Relaxed structures: La6As2P3Se

In La6As2P3Se, one As atom in 6 was replaced by Si or Sn. All runs used one cell of 36 atoms, in which the atoms and the lattice relaxed.

Si substituting for As in La6As2P3Se (P-1), 1 in 6, relaxed in r2SCAN:
36
Lattice="-2.0086 -4.3272 8.436 -7.4272 -2.1633 -8.4375 9.4341 -6.4879 0.0026" pbc="T T T"
As -1.453 -6.499 -7.014
P -4.99 -4.333 -5.616
La -2.031 -4.315 -4.915
Se 1.004 -8.649 -4.218
Se 1.009 -4.336 -4.207
La 4.054 -8.652 -3.533
La -5.386 -6.488 -3.53
P -2.449 -6.491 -2.829
P -2.455 -2.161 -2.806
La 0.454 -10.816 -2.027
La 0.448 -6.488 -2.022
La 0.454 -2.164 -2.03
As 3.458 -6.491 -1.422
As -5.979 -4.319 -1.434
La -2.965 -8.645 -0.717
La 6.473 -6.489 -0.725
La -2.964 -4.333 -0.719
P 0.01 -8.66 -0.002
P 9.432 -6.488 0.003
P 0.012 -4.318 -0.004
La 2.959 -8.655 0.729
La -6.464 -6.49 0.726
La 2.96 -4.323 0.728
As 5.974 -8.641 1.428
Si -3.459 -6.49 1.425
La -0.459 -10.812 2.027
La -0.481 -6.489 2.032
La -0.458 -2.166 2.026
P 2.436 -10.809 2.821
P 2.456 -6.489 2.82
La 5.386 -6.488 3.532
La -4.038 -4.339 3.52
Se -0.997 -4.32 4.227
La 2.039 -8.652 4.905
P 4.975 -8.652 5.62
As 1.444 -6.494 7.004

Si substituting for As in La6As2P3Se (P-1), 1 in 6, relaxed in PBEsol:
36
Lattice="-1.9808 -4.2623 8.3099 -7.3183 -2.1319 -8.3104 9.2963 -6.3901 0.0012" pbc="T T T"
As -1.435 -6.398 -6.912
P -4.912 -4.268 -5.534
La -1.998 -4.26 -4.828
Se 0.989 -8.52 -4.155
Se 0.992 -4.268 -4.147
La 3.987 -8.522 -3.487
La -5.317 -6.392 -3.483
P -2.417 -6.392 -2.784
P -2.421 -2.131 -2.765
La 0.45 -10.654 -2.006
La 0.443 -6.391 -2.002
La 0.449 -2.132 -2.009
As 3.411 -6.393 -1.399
As -5.886 -4.257 -1.407
La -2.914 -8.524 -0.718
La 6.384 -6.392 -0.715
La -2.913 -4.26 -0.718
P 0.007 -8.529 -0.002
P 0.009 -4.255 -0.003
P -0.001 0 0.001
La 2.909 -8.526 0.719
La -6.388 -6.393 0.717
La 2.911 -4.257 0.718
As 5.882 -8.516 1.405
Si -3.412 -6.394 1.402
La -0.454 -10.649 2.007
La -0.46 -6.392 2.012
La -0.453 -2.135 2.006
P 2.405 -10.648 2.777
P 2.421 -6.392 2.775
La 5.313 -6.389 3.482
La -3.977 -4.266 3.482
Se -0.986 -4.258 4.161
La 1.998 -8.523 4.825
P 4.898 -8.522 5.536
As 1.427 -6.394 6.903

Sn substituting for As in La6As2P3Se (P-1), 1 in 6, relaxed in r2SCAN:
36
Lattice="-2.0193 -4.3395 8.4613 -7.4478 -2.1701 -8.4586 9.4648 -6.5064 -0.002" pbc="T T T"
As -1.456 -6.524 -7.032
P -5.015 -4.353 -5.627
La -2.056 -4.395 -4.871
Se 1.012 -8.673 -4.231
Se 1.013 -4.352 -4.215
La 4.063 -8.673 -3.554
La -5.405 -6.509 -3.529
P -2.457 -6.527 -2.826
P -2.463 -2.152 -2.822
La 0.467 -10.844 -2.034
La 0.454 -6.51 -2.019
La 0.457 -2.17 -2.045
As 3.468 -6.51 -1.427
As -5.998 -4.328 -1.44
La -2.961 -8.733 -0.769
La -2.958 -4.282 -0.774
La 6.484 -6.509 -0.723
P 0.022 -8.69 -0.003
P 9.438 -6.506 -0.008
P 0.023 -4.326 -0.007
La 2.977 -8.687 0.725
La -6.575 -6.509 0.713
La 2.976 -4.328 0.726
As 5.993 -8.661 1.429
Sn -3.474 -6.51 1.426
La -0.469 -10.835 2.034
La -0.466 -2.18 2.032
La -0.381 -6.507 2.054
P 2.431 -10.833 2.83
P 2.492 -6.508 2.833
La 5.414 -6.505 3.535
La -4.071 -4.287 3.585
Se -0.998 -4.329 4.242
La 2.03 -8.68 4.919
P 4.987 -8.676 5.636
As 1.44 -6.515 7.02

Sn substituting for As in La6As2P3Se (P-1), 1 in 6, relaxed in PBEsol:
36
Lattice="-1.9916 -4.2731 8.3334 -7.338 -2.1383 -8.3296 9.3259 -6.4061 -0.0037" pbc="T T T"
As -1.438 -6.419 -6.927
P -4.934 -4.285 -5.543
La -2.022 -4.338 -4.782
Se 0.998 -8.541 -4.167
Se 0.995 -4.282 -4.156
La 3.997 -8.541 -3.507
La -5.335 -6.411 -3.481
P -2.427 -6.429 -2.773
P -2.427 -2.118 -2.787
La 0.461 -10.679 -2.014
La 0.448 -6.411 -1.999
La 0.452 -2.136 -2.024
As 3.419 -6.411 -1.405
As -5.903 -4.266 -1.412
La -2.911 -8.61 -0.767
La -2.906 -4.206 -0.774
La 6.392 -6.409 -0.716
P 0.016 -8.555 -0.002
P 9.295 -6.406 -0.01
P 0.018 -4.262 -0.006
La 2.926 -8.555 0.715
La -6.501 -6.41 0.702
La 2.926 -4.262 0.717
As 5.901 -8.534 1.404
Sn -3.429 -6.411 1.402
La -0.464 -10.669 2.013
La -0.361 -6.408 2.034
La -0.46 -2.147 2.011
P 2.402 -10.67 2.783
P 2.461 -6.408 2.788
La 5.342 -6.405 3.486
La -4.009 -4.212 3.544
Se -0.988 -4.266 4.173
La 1.991 -8.547 4.838
P 4.909 -8.543 5.55
As 1.424 -6.412 6.92
